Relaxed structures: RbGaBiH

The amount of Te in RbGaBiH was varied, by putting it in place of one Bi atom in cells of 36, 24 and 16 atoms. In each cell the atoms and the lattice relaxed.

RbGaBiH (P3m1), relaxed in r2SCAN+SOC (our DFT code):
{"group": "P3m1", "cell": {"a": 4.535, "c": 6.281}, "sites": [["Bi", "1c", "2/3", "1/3", 0.4495], ["Ga", "1a", 0, 0, 0.6023], ["H", "1a", 0, 0, 0.8627], ["Rb", "1b", "1/3", "2/3", 0.0027]]}

Te substituting for Bi in RbGaBiH (P3m1), 11.1% Te, relaxed in r2SCAN (our DFT code) (doubtful: the k-mesh, or the interpolation on it, may be too coarse):
{"group": "R3m", "cell": {"a": 13.668, "c": 18.719}, "sites": [["Bi", "3a", 0, 0, 0.2927], ["Bi", "3a", 0, 0, 0.6285], ["Bi", "18c", 0.0039, 0.3335, 0.2954], ["Ga", "9b", 0.0996, 0.5498, 0.58], ["Ga", "9b", 0.1102, 0.2205, 0.2415], ["Ga", "9b", 0.1106, 0.2213, 0.5779], ["H", "9b", 0.1105, 0.5553, 0.493], ["H", "9b", 0.1107, 0.5554, 0.1573], ["H", "9b", 0.111, 0.2219, 0.1541], ["Rb", "9b", 0.2204, 0.1102, 0.1055], ["Rb", "9b", 0.2207, 0.1103, 0.4449], ["Rb", "9b", 0.2215, 0.1107, 0.7812], ["Te", "3a", 0, 0, 0.9488]]}

Te substituting for Bi in RbGaBiH (P3m1), 11.1% Te, relaxed in PBEsol (our DFT code) (doubtful: the k-mesh, or the interpolation on it, may be too coarse):
{"group": "R3m", "cell": {"a": 13.55, "c": 18.515}, "sites": [["Bi", "3a", 0, 0, 0.294], ["Bi", "3a", 0, 0, 0.6296], ["Bi", "18c", 0.0042, 0.335, 0.296], ["Ga", "9b", 0.1016, 0.5508, 0.5801], ["Ga", "9b", 0.1102, 0.2204, 0.5767], ["Ga", "9b", 0.1104, 0.2208, 0.2419], ["H", "9b", 0.1102, 0.2205, 0.8248], ["H", "9b", 0.1109, 0.2218, 0.4878], ["H", "9b", 0.1109, 0.2219, 0.153], ["Rb", "9b", 0.2214, 0.1107, 0.108], ["Rb", "9b", 0.2215, 0.1107, 0.4452], ["Rb", "9b", 0.2221, 0.1111, 0.782], ["Te", "3a", 0, 0, 0.9506]]}

Te substituting for Bi in RbGaBiH (P3m1), 11.1% Te, relaxed in SG4 (VASP) (doubtful: the k-mesh, or the interpolation on it, may be too coarse):
{"group": "R3m", "cell": {"a": 13.547, "c": 18.525}, "sites": [["Bi", "3a", 0, 0, 0.2963], ["Bi", "3a", 0, 0, 0.9602], ["Bi", "18c", 0.0049, 0.3351, 0.9626], ["Ga", "9b", 0.1013, 0.5506, 0.2469], ["Ga", "9b", 0.1102, 0.2203, 0.2431], ["Ga", "9b", 0.1103, 0.2206, 0.9077], ["H", "9b", 0.1104, 0.2209, 0.4919], ["H", "9b", 0.1108, 0.2216, 0.1545], ["H", "9b", 0.1111, 0.2221, 0.8191], ["Rb", "9b", 0.2213, 0.1106, 0.1122], ["Rb", "9b", 0.2216, 0.1108, 0.7746], ["Rb", "9b", 0.222, 0.111, 0.4498], ["Te", "3a", 0, 0, 0.6167]]}

Te substituting for Bi in RbGaBiH (P3m1), 11.1% Te, relaxed in r2SCAN+SOC (our DFT code) (doubtful: the k-mesh, or the interpolation on it, may be too coarse):
{"group": "R3m", "cell": {"a": 13.72, "c": 18.621}, "sites": [["Bi", "3a", 0, 0, 0.293], ["Bi", "3a", 0, 0, 0.6288], ["Bi", "18c", 0.0039, 0.3336, 0.2955], ["Ga", "9b", 0.1001, 0.55, 0.5804], ["Ga", "9b", 0.1102, 0.2204, 0.2419], ["Ga", "9b", 0.1106, 0.2212, 0.5784], ["H", "9b", 0.1104, 0.5552, 0.4928], ["H", "9b", 0.1108, 0.5554, 0.1572], ["H", "9b", 0.1109, 0.2218, 0.154], ["Rb", "9b", 0.2204, 0.1102, 0.105], ["Rb", "9b", 0.2208, 0.1104, 0.4444], ["Rb", "9b", 0.2214, 0.1107, 0.7807], ["Te", "3a", 0, 0, 0.9487]]}

Te substituting for Bi in RbGaBiH (P3m1), 11.1% Te, relaxed in HSE06 (our DFT code):
{"group": "R3m", "cell": {"a": 13.675, "c": 18.986}, "sites": [["Bi", "3a", 0, 0, 0.2935], ["Bi", "3a", 0, 0, 0.6284], ["Bi", "18c", 0.0037, 0.3348, 0.2942], ["Ga", "9b", 0.1013, 0.5507, 0.5801], ["Ga", "9b", 0.11, 0.2201, 0.2428], ["Ga", "9b", 0.1102, 0.2204, 0.5775], ["H", "9b", 0.1102, 0.2205, 0.8271], ["H", "9b", 0.1104, 0.2207, 0.156], ["H", "9b", 0.1107, 0.2213, 0.491], ["Rb", "9b", 0.2214, 0.1107, 0.1059], ["Rb", "9b", 0.2221, 0.4441, 0.4466], ["Rb", "9b", 0.2222, 0.1111, 0.4437], ["Te", "3a", 0, 0, 0.9492]]}

Te substituting for Bi in RbGaBiH (P3m1), 16.7% Te, relaxed in r2SCAN (our DFT code) (doubtful: the k-mesh, or the interpolation on it, may be too coarse):
{"group": "P31m", "cell": {"a": 7.906, "c": 12.442}, "sites": [["Bi", "1a", 0, 0, 0.7298], ["Bi", "2b", "1/3", "2/3", 0.2178], ["Bi", "2b", "1/3", "2/3", 0.7259], ["Ga", "3c", 0, 0.3356, 0.8008], ["Ga", "3c", 0, 0.3463, 0.2984], ["H", "3c", 0, 0.3335, 0.4291], ["H", "3c", 0, 0.3385, 0.9327], ["Rb", "3c", 0, 0.6693, 0.5054], ["Rb", "3c", 0, 0.6732, 0.9971], ["Te", "1a", 0, 0, 0.2441]]}

Te substituting for Bi in RbGaBiH (P3m1), 16.7% Te, relaxed in PBEsol (our DFT code) (doubtful: the k-mesh, or the interpolation on it, may be too coarse):
{"group": "P31m", "cell": {"a": 7.839, "c": 12.303}, "sites": [["Bi", "1a", 0, 0, 0.7283], ["Bi", "2b", "1/3", "2/3", 0.2165], ["Bi", "2b", "1/3", "2/3", 0.7246], ["Ga", "3c", 0, 0.3355, 0.8008], ["Ga", "3c", 0, 0.3449, 0.2989], ["H", "3c", 0, 0.332, 0.432], ["H", "3c", 0, 0.3385, 0.9352], ["Rb", "3c", 0, 0.6683, 0.5043], ["Rb", "3c", 0, 0.673, 0.995], ["Te", "1a", 0, 0, 0.2427]]}

Te substituting for Bi in RbGaBiH (P3m1), 16.7% Te, relaxed in SG4 (VASP) (doubtful: the k-mesh, or the interpolation on it, may be too coarse):
{"group": "P31m", "cell": {"a": 7.84, "c": 12.308}, "sites": [["Bi", "1a", 0, 0, 0.7287], ["Bi", "2b", "1/3", "2/3", 0.2165], ["Bi", "2b", "1/3", "2/3", 0.7251], ["Ga", "3c", 0, 0.3355, 0.8016], ["Ga", "3c", 0, 0.3447, 0.2989], ["H", "3c", 0, 0.3318, 0.4315], ["H", "3c", 0, 0.3386, 0.9356], ["Rb", "3c", 0, 0.668, 0.5035], ["Rb", "3c", 0, 0.673, 0.9945], ["Te", "1a", 0, 0, 0.2431]]}

Te substituting for Bi in RbGaBiH (P3m1), 16.7% Te, relaxed in r2SCAN+SOC (our DFT code) (doubtful: the k-mesh, or the interpolation on it, may be too coarse):
{"group": "P31m", "cell": {"a": 7.935, "c": 12.379}, "sites": [["Bi", "1a", 0, 0, 0.7298], ["Bi", "2b", "1/3", "2/3", 0.2175], ["Bi", "2b", "1/3", "2/3", 0.7255], ["Ga", "3c", 0, 0.3357, 0.8], ["Ga", "3c", 0, 0.3457, 0.2978], ["H", "3c", 0, 0.3338, 0.4293], ["H", "3c", 0, 0.3388, 0.9327], ["Rb", "3c", 0, 0.6695, 0.5062], ["Rb", "3c", 0, 0.6736, 0.9978], ["Te", "1a", 0, 0, 0.2444]]}

Te substituting for Bi in RbGaBiH (P3m1), 16.7% Te, relaxed in HSE06 (our DFT code):
{"group": "P31m", "cell": {"a": 7.929, "c": 12.593}, "sites": [["Bi", "1a", 0, 0, 0.7277], ["Bi", "2b", "1/3", "2/3", 0.2231], ["Bi", "2b", "1/3", "2/3", 0.7276], ["Ga", "3c", 0, 0.3337, 0.8012], ["Ga", "3c", 0, 0.3391, 0.2967], ["H", "3c", 0, 0.322, 0.4267], ["H", "3c", 0, 0.3347, 0.9322], ["Rb", "3c", 0, 0.6624, 0.5045], ["Rb", "3c", 0, 0.6695, 0.0004], ["Te", "1a", 0, 0, 0.2376]]}

Te substituting for Bi in RbGaBiH (P3m1), 25% Te, relaxed in r2SCAN (our DFT code) (doubtful: the k-mesh, or the interpolation on it, may be too coarse):
16
Lattice="-4.6004 -0.0126 6.1117 4.6004 -0.0126 6.1117 -4.6004 8.0168 -0.0162" pbc="T T T"
Ga 0 2.576 2.443
Ga -2.373 6.727 2.484
Bi -2.308 1.35 3.389
Bi -4.6 5.321 3.387
Rb -2.274 4.019 6.089
Rb 2.274 4.019 6.089
Rb -4.6 8.003 6.124
H -4.6 2.666 6.923
H 0 2.658 6.914
H -6.884 6.654 6.963
H -2.316 6.654 6.963
Ga 0 2.661 8.548
Ga -2.227 6.714 8.596
Te -4.6 5.309 9.233
Bi -2.292 1.337 9.501
Rb -4.6 7.938 12.128

Te substituting for Bi in RbGaBiH (P3m1), 25% Te, relaxed in PBEsol (our DFT code) (doubtful: the k-mesh, or the interpolation on it, may be too coarse):
16
Lattice="-4.548 -0.0161 6.0508 4.548 -0.0161 6.0508 -4.548 7.9347 -0.0207" pbc="T T T"
Ga 0 2.555 2.409
Ga -2.348 6.655 2.449
Bi -2.285 1.335 3.378
Bi -4.548 5.258 3.376
Rb -2.247 3.974 6.047
Rb 2.247 3.974 6.047
Rb -4.548 7.916 6.075
H -4.548 2.636 6.815
H 0 2.622 6.812
H -6.807 6.58 6.854
H -2.289 6.58 6.854
Ga 0 2.628 8.457
Ga -2.2 6.639 8.5
Te -4.548 5.255 9.15
Bi -2.263 1.319 9.429
Rb -4.548 7.853 12.024

Te substituting for Bi in RbGaBiH (P3m1), 25% Te, relaxed in SG4 (VASP) (doubtful: the k-mesh, or the interpolation on it, may be too coarse):
16
Lattice="-4.5441 -0.0181 6.0591 4.5441 -0.0181 6.0591 -4.5441 7.9327 -0.0234" pbc="T T T"
Ga 0 2.553 2.394
Ga -2.35 6.653 2.444
Bi -2.275 1.333 3.381
Bi -4.544 5.259 3.384
Rb -2.24 3.97 6.062
Rb 2.24 3.97 6.062
Rb -4.544 7.912 6.104
H -4.544 2.63 6.813
H 0 2.62 6.835
H -6.808 6.577 6.863
H -2.28 6.577 6.863
Ga 0 2.624 8.476
Ga -2.194 6.635 8.503
Te -4.544 5.251 9.142
Bi -2.269 1.314 9.44
Rb -4.544 7.846 12.03

Te substituting for Bi in RbGaBiH (P3m1), 25% Te, relaxed in r2SCAN+SOC (our DFT code) (doubtful: the k-mesh, or the interpolation on it, may be too coarse):
16
Lattice="-4.6114 -0.0146 6.0843 4.6114 -0.0146 6.0843 -4.6114 8.044 -0.0186" pbc="T T T"
Ga 0 2.585 2.432
Ga -2.377 6.749 2.477
Bi -2.309 1.353 3.38
Bi -4.611 5.341 3.377
Rb -2.279 4.032 6.055
Rb -4.611 8.028 6.089
H -4.611 2.664 6.883
H 0 2.665 6.887
H -6.907 6.677 6.926
H -2.316 6.677 6.926
Ga 0 2.667 8.523
Ga -2.235 6.734 8.562
Te -4.611 5.321 9.183
Bi -2.302 1.338 9.464
Rb -2.332 4.017 12.139
Rb -4.611 7.96 12.057
